MgHgZn2S4 (R3m)

MgHgZn2S4 was derived from CdHgZn2S4 (R3m; itself made from HgZnS2 by substitution) by replacing Cd by Mg.

Method
The geometry is from HSE06 (our DFT code, 420 eV cutoff) under symmetry constraints. Single-point runs followed with the hybrid DD-RSH-CAM+SOC (our DFT code). Values from r2SCAN (our DFT code) follow a separate relaxation.

Computing times, on virtual CPUs of a shared AMD EPYC server
Method | k-points | One run
HSE06 (our DFT code) | 4×4×4 | 52 s on 2 CPUs
r2SCAN (our DFT code) | 8×8×8 | 94 s on 1 CPU
r2SCAN+rVV10 (our DFT code) | 8×8×8 | 54 s on 1 CPU
TASK (VASP) | 8×8×8 | not given
DD-RSH-CAM+SOC (our DFT code) | 5×5×5 | 3.2 min on 8 CPUs
One run is the wall time to compute the 8-atom cell from scratch, at fixed geometry with those k-points, plus any analysis of its bands, orbitals and charges, which differs between methods. One run of DD-RSH-CAM+SOC (our DFT code) leaves out the run for its permittivity. Semilocal runs correct the energies, forces and stresses of HSE06 (our DFT code) for a coarse k-mesh, and a single run's time leaves them out.

The formation energy's elemental references include the S8 molecule. DD-RSH-CAM is a range-separated dielectric-dependent hybrid on PBE, with full exact exchange at short range and a share 1/ε∞ at long range. Its range is here the published mean, and isn't fitted. By the cell's electronic permittivity in r2SCAN, 1/ε∞ is 17.8%. The HSE06 k-mesh is coarse, which can put its gap about 0.05 eV off.

Properties
Property | Method and value
Band gap (eV) | HSE06 gives 1.94, r2SCAN gives 1.35, DD-RSH-CAM+SOC gives 2.45
Formation energy (eV/atom) | HSE06 gives −0.917, r2SCAN gives −0.941
Volume per atom (Å³) | HSE06 gives 22.07, r2SCAN gives 21.85
Harmonic-mean electron mass (m_e) | r2SCAN gives 0.183
Harmonic-mean hole mass (m_e) | r2SCAN gives 0.50

In HSE06 the gap is direct.

Stability
At 0 K, HSE06 finds no imaginary vibration at the zone centre.

Structure
The crystal is trigonal (R3m). Its primitive cell in POSCAR format:
MgHgZn2S4
1.0
-3.9584 0 0
1.9792 -3.4281 0
1.9792 1.1427 13.0127
S Zn Mg Hg
4 2 1 1
Direct
0.1253 0.0626 0.1879
0.6237 0.3118 0.9355
0.1328 0.5664 0.6993
0.6159 0.8079 0.4238
0.5033 0.2517 0.755
0.4962 0.7481 0.2443
0.9997 0.9998 0.9995
0.0032 0.5016 0.5048

Mg has 4 S at 2.43 to 2.45 Å; Zn has 4 S at 2.34 to 2.40 Å; Hg has 4 S at 2.52 to 2.53 Å.